Pb2SnHg2S5 (R3m)

The starting structure is that of PbS (Fm-3m), with 2/5 of the Pb replaced by Hg and 1/5 of the Pb replaced by Sn in one ordered arrangement.

We optimised the atoms and lattice with plane-wave PBEsol in VASP, keeping the symmetry. We then ran all-electron revPBE (FLEUR) on the result. For comparison we relaxed it with the machine-learned potential PET-MAD-S 1.6.

Computing times, on virtual CPUs of a shared server
Method | k-points | One run
PBEsol (VASP) | 7×7×7 | not given
revPBE (FLEUR) | 7×7×7 | 13 min on 6 CPUs
PET-MAD-S 1.6 | n/a | under 1 s on 1 CPU
One run is the wall time to compute the 10-atom cell from scratch, at fixed geometry with those k-points, plus any analysis of its bands, orbitals and charges, which differs between methods.

A machine-learned potential finds that this structure, once disturbed, distorts and gains at least 69 meV per atom. Spin-orbit coupling is left out of the properties listed below, though the crystal holds Hg and Pb. The formation energy's elemental references include the S8 molecule.

Trigonal, R3m (No. 160, hexagonal axes), with a = 4.059 Å, c = 48.427 Å
S 3a (0, 0, 0.2978), 3a (0, 0, 0.9031), 3a (0, 0, 0.4978), 3a (0, 0, 0.1036), 3a (0, 0, 0.6978)
Sn 3a (0, 0, 0.9975)
Hg 3a (0, 0, 0.6001), 3a (0, 0, 0.8009)
Pb 3a (0, 0, 0.2004), 3a (0, 0, 0.4011)

Sn has 6 S at 2.84 to 2.85 Å; Hg has 6 S at 2.76 to 2.78 Å; Pb has 6 S at 2.92 to 2.94 Å.

At 0 K, PET-MAD-S 1.6 finds it unstable, with imaginary vibration at the zone centre (down to 56i cm⁻¹).

Method | Band gap (eV) | Formation energy (eV/atom) | Volume per atom (Å³)
PBEsol | 0.11 | −0.323 | 23.04
PET-MAD-S 1.6 | n/a | −0.400 | 23.96
revPBE | 0.21 | n/a | n/a